Relaxed structures: Lu2CCl2

Sheets with different numbers of (0001) layers were taken from layered Lu2CCl2, stacked as in the bulk. Each sheet stands free in vacuum, and its atoms and in-plane lattice relaxed.

A sheet of Lu2CCl2 (R-3m), 1 layer, relaxed in HSE06+D3 (VASP):
5
Lattice="3.6062 0 0 -1.8031 3.1231 0 0 0 19.0418" pbc="T T F"
Cl 1.803 1.041 6.495
Lu 0 2.082 8.226
C 0 0 9.521
Lu 1.803 1.041 10.816
Cl 0 2.082 12.547

A sheet of Lu2CCl2 (R-3m), 1 layer, relaxed in rev-vdW-DF2 (VASP):
5
Lattice="3.58 0 0 -1.79 3.1004 0 0 0 19.0418" pbc="T T F"
Cl 1.79 1.033 6.497
Lu 0 2.067 8.229
C 0 0 9.521
Lu 1.79 1.033 10.813
Cl 0 2.067 12.545

A sheet of Lu2CCl2 (R-3m), 1 layer, relaxed in r2SCAN+D3(BJ) (VASP):
5
Lattice="3.587 0 0 -1.7935 3.1065 0 0 0 19.0418" pbc="T T F"
Cl 1.794 1.035 6.5
Lu 0 2.071 8.227
C 0 0 9.521
Lu 1.794 1.035 10.814
Cl 0 2.071 12.542

A sheet of Lu2CCl2 (R-3m), 2 layers, relaxed in HSE06+D3 (VASP):
10
Lattice="3.6048 0 0 -1.8024 3.1218 0 0 0 28.0887" pbc="T T F"
Cl 1.802 1.041 6.394
Lu 0 2.081 8.125
C 0 0 9.42
Lu 1.802 1.041 10.715
Cl 0 2.081 12.441
Cl 0 0 15.647
Lu 1.802 1.041 17.374
C 0 2.081 18.668
Lu 0 0 19.963
Cl 1.802 1.041 21.695

A sheet of Lu2CCl2 (R-3m), 2 layers, relaxed in rev-vdW-DF2 (VASP):
10
Lattice="3.58 0 0 -1.79 3.1004 0 0 0 28.0887" pbc="T T F"
Cl 1.79 1.033 6.491
Lu 0 2.067 8.223
C 0 0 9.515
Lu 1.79 1.033 10.807
Cl 0 2.067 12.537
Cl 0 0 15.552
Lu 1.79 1.033 17.282
C 0 2.067 18.574
Lu 0 0 19.866
Cl 1.79 1.033 21.597

A sheet of Lu2CCl2 (R-3m), 2 layers, relaxed in r2SCAN+D3(BJ) (VASP):
10
Lattice="3.5865 0 0 -1.7932 3.106 0 0 0 28.0887" pbc="T T F"
Cl 1.793 1.035 6.503
Lu 0 2.071 8.23
C 0 0 9.524
Lu 1.793 1.035 10.818
Cl 0 2.071 12.539
Cl 0 0 15.55
Lu 1.793 1.035 17.271
C 0 2.071 18.565
Lu 0 0 19.859
Cl 1.793 1.035 21.586
